Relaxed structures: CoV

Films of CoV with (110) faces were cut to different thicknesses. Each has the bulk's composition, and bare surfaces. The in-plane lattice was held at the bulk's, and all atoms relaxed.

The (110) surface of CoV (Pm-3m), 6.1 Å film, spin-polarized, relaxed in r2SCAN (doubtful):
6
Lattice="2.8889 0 0 0 4.0855 0 0 0 17.0425" pbc="T T F"
V 0 2.043 6.477
Co 1.444 0 6.587
V 0 0 8.521
Co 1.444 2.043 8.521
Co 1.444 0 10.455
V 0 2.043 10.566

The (110) surface of CoV (Pm-3m), 6.1 Å film, spin-polarized, relaxed in PBEsol:
6
Lattice="2.8578 0 0 0 4.0416 0 0 0 17.0425" pbc="T T F"
V 0 2.021 6.454
Co 1.429 0 6.718
V 0 0 8.521
Co 1.429 2.021 8.521
Co 1.429 0 10.324
V 0 2.021 10.589

The (110) surface of CoV (Pm-3m), 8.1 Å film, spin-polarized, relaxed in r2SCAN (doubtful):
8
Lattice="2.8889 0 0 0 4.0855 0 0 0 19.0637" pbc="T T F"
V 0 2.043 6.435
Co 1.444 0 6.621
Co 1.444 2.043 8.446
V 0 0 8.54
V 0 2.043 10.524
Co 1.444 0 10.618
Co 1.444 2.043 12.443
V 0 0 12.629

The (110) surface of CoV (Pm-3m), 8.1 Å film, spin-polarized, relaxed in PBEsol:
8
Lattice="2.8578 0 0 0 4.0416 0 0 0 19.0637" pbc="T T F"
V 0 2.021 6.437
Co 1.429 0 6.725
V 0 0 8.535
Co 1.429 2.021 8.477
V 0 2.021 10.529
Co 1.429 0 10.586
Co 1.429 2.021 12.339
V 0 0 12.627

The (110) surface of CoV (Pm-3m), 10.1 Å film, spin-polarized, relaxed in r2SCAN (doubtful):
10
Lattice="2.8889 0 0 0 4.0855 0 0 0 21.085" pbc="T T F"
V 0 2.043 6.434
Co 1.444 0 6.605
V 0 0 8.514
Co 1.444 2.043 8.462
Co 1.444 0 10.542
V 0 2.043 10.542
V 0 0 12.571
Co 1.444 2.043 12.623
Co 1.444 0 14.48
V 0 2.043 14.651

The (110) surface of CoV (Pm-3m), 10.1 Å film, spin-polarized, relaxed in PBEsol:
10
Lattice="2.8578 0 0 0 4.0416 0 0 0 21.085" pbc="T T F"
V 0 2.021 6.433
Co 1.429 0 6.734
V 0 0 8.53
Co 1.429 2.021 8.489
Co 1.429 0 10.542
V 0 2.021 10.542
V 0 0 12.555
Co 1.429 2.021 12.596
Co 1.429 0 14.351
V 0 2.021 14.652

The (110) surface of CoV (Pm-3m), 12.1 Å film, spin-polarized, relaxed in r2SCAN (doubtful):
12
Lattice="2.8889 0 0 0 4.0855 0 0 0 23.1062" pbc="T T F"
V 0 2.043 6.422
Co 1.444 0 6.588
V 0 0 8.509
Co 1.444 2.043 8.452
V 0 2.043 10.509
Co 1.444 0 10.57
Co 1.444 2.043 12.536
V 0 0 12.598
V 0 2.043 14.597
Co 1.444 0 14.654
Co 1.444 2.043 16.518
V 0 0 16.684

The (110) surface of CoV (Pm-3m), 12.1 Å film, spin-polarized, relaxed in PBEsol:
12
Lattice="2.8578 0 0 0 4.0416 0 0 0 23.1062" pbc="T T F"
V 0 2.021 6.428
Co 1.429 0 6.734
V 0 0 8.525
Co 1.429 2.021 8.497
V 0 2.021 10.537
Co 1.429 0 10.552
V 0 0 12.569
Co 1.429 2.021 12.554
Co 1.429 0 14.61
V 0 2.021 14.581
Co 1.429 2.021 16.372
V 0 0 16.679
